Relaxed structures: CaCu2GaGe

Films of CaCu2GaGe were cut with (010) or (100) faces. Each has the bulk's composition, and bare surfaces. Indices refer to the conventional cell of the ordered crystal (Imm2). On the tetragonal axes of the simpler crystal in which Cu and Ga aren't told apart, (010) is of the type {100} and (100) is of the type {100}. The in-plane lattice was held at the bulk's, and all atoms relaxed.

The (010) surface of CaCu2GaGe (Imm2), 12.2 Å film, relaxed in r2SCAN:
30
Lattice="4.0399 0 0 0 10.436 0 0 0 23.1823" pbc="T T F"
Ge 2.02 1.354 6.359
Ga 0 2.694 6.391
Ca 2.02 5.029 6.576
Cu 2.02 9.41 6.57
Cu 0 8.054 6.929
Ca 0 0.138 8.522
Cu 0 3.888 8.521
Ge 0 6.233 8.474
Ga 2.02 7.886 8.514
Cu 2.02 2.487 8.612
Cu 0 7.728 10.443
Cu 2.02 9.22 10.527
Ga 0 2.68 10.628
Ca 2.02 5.161 10.575
Ge 2.02 1.134 10.666
Ge 0 6.352 12.516
Ga 2.02 7.898 12.554
Ca 0 10.379 12.608
Cu 2.02 2.51 12.739
Cu 0 4.002 12.655
Cu 0 7.705 14.57
Ge 2.02 1.015 14.709
Ga 0 2.668 14.668
Ca 2.02 5.356 14.66
Cu 2.02 9.106 14.662
Cu 2.02 2.836 16.254
Cu 0 4.192 16.612
Ca 0 10.247 16.606
Ge 0 6.572 16.823
Ga 2.02 7.912 16.791

The (010) surface of CaCu2GaGe (Imm2), 12.2 Å film, relaxed in PBEsol:
30
Lattice="4.0053 0 0 0 10.432 0 0 0 23.1823" pbc="T T F"
Ge 2.003 1.315 6.385
Ga 0 2.688 6.488
Cu 2.003 9.388 6.609
Ca 2.003 5.05 6.654
Cu 0 8.034 6.977
Ge 0 6.233 8.538
Ca 0 0.122 8.551
Cu 2.003 2.488 8.614
Cu 0 3.907 8.567
Ga 2.003 7.884 8.561
Cu 0 7.745 10.478
Cu 2.003 9.238 10.537
Ga 0 2.685 10.645
Ca 2.003 5.157 10.595
Ge 2.003 1.134 10.66
Ge 0 6.35 12.522
Ga 2.003 7.901 12.538
Cu 0 4.022 12.646
Ca 0 10.373 12.587
Cu 2.003 2.529 12.704
Ge 2.003 1.017 14.644
Ga 0 2.668 14.622
Ca 2.003 5.338 14.631
Cu 0 7.704 14.568
Cu 2.003 9.123 14.616
Cu 2.003 2.818 16.205
Ca 0 10.266 16.528
Cu 0 4.172 16.573
Ga 2.003 7.904 16.694
Ge 0 6.531 16.797

The (100) surface of CaCu2GaGe (Imm2), 12.0 Å film, relaxed in r2SCAN:
30
Lattice="10.436 0 0 0 4.118 0 0 0 23.013" pbc="T T F"
Cu 2.534 0 6.446
Ge 1.549 2.059 6.394
Ca 4.741 2.059 6.55
Cu 9.619 2.059 6.809
Ga 8.294 0 6.93
Ge 6.15 0 8.208
Cu 7.62 2.059 8.332
Ca 0.33 0 8.608
Cu 3.82 0 8.558
Ga 2.628 2.059 8.792
Ga 7.896 0 10.166
Cu 9.189 2.059 10.33
Ca 5.148 2.059 10.429
Cu 2.469 0 10.648
Ge 1.107 2.059 10.796
Ge 6.325 0 12.217
Cu 7.687 2.059 12.365
Ca 10.366 0 12.584
Cu 3.971 0 12.683
Ga 2.678 2.059 12.847
Ga 7.846 0 14.221
Ca 5.548 2.059 14.405
Cu 9.038 2.059 14.455
Cu 2.402 0 14.681
Ge 0.932 2.059 14.805
Ga 3.076 2.059 16.083
Cu 4.401 0 16.204
Ca 9.959 0 16.463
Ge 6.767 0 16.619
Cu 7.752 2.059 16.567

The (100) surface of CaCu2GaGe (Imm2), 12.0 Å film, relaxed in PBEsol:
30
Lattice="10.432 0 0 0 4.0734 0 0 0 23.013" pbc="T T F"
Ge 1.496 2.037 6.309
Cu 2.534 0 6.606
Ca 4.747 2.037 6.611
Cu 9.615 2.037 6.928
Ga 8.294 0 7.013
Ge 6.131 0 8.292
Cu 7.579 2.037 8.4
Ca 0.354 0 8.654
Cu 3.827 0 8.665
Ga 2.609 2.037 8.713
Ga 7.916 0 10.208
Cu 9.24 2.037 10.28
Ca 5.095 2.037 10.48
Cu 2.495 0 10.768
Ge 1.135 2.037 10.762
Cu 7.711 2.037 12.245
Ge 6.351 0 12.251
Ca 10.311 0 12.533
Cu 4.024 0 12.733
Ga 2.7 2.037 12.805
Ga 7.825 0 14.3
Cu 9.043 2.037 14.348
Ca 5.57 2.037 14.359
Cu 2.363 0 14.613
Ge 0.915 2.037 14.721
Ga 3.078 2.037 16
Cu 4.399 0 16.085
Ca 9.963 0 16.401
Cu 7.75 2.037 16.407
Ge 6.712 0 16.704
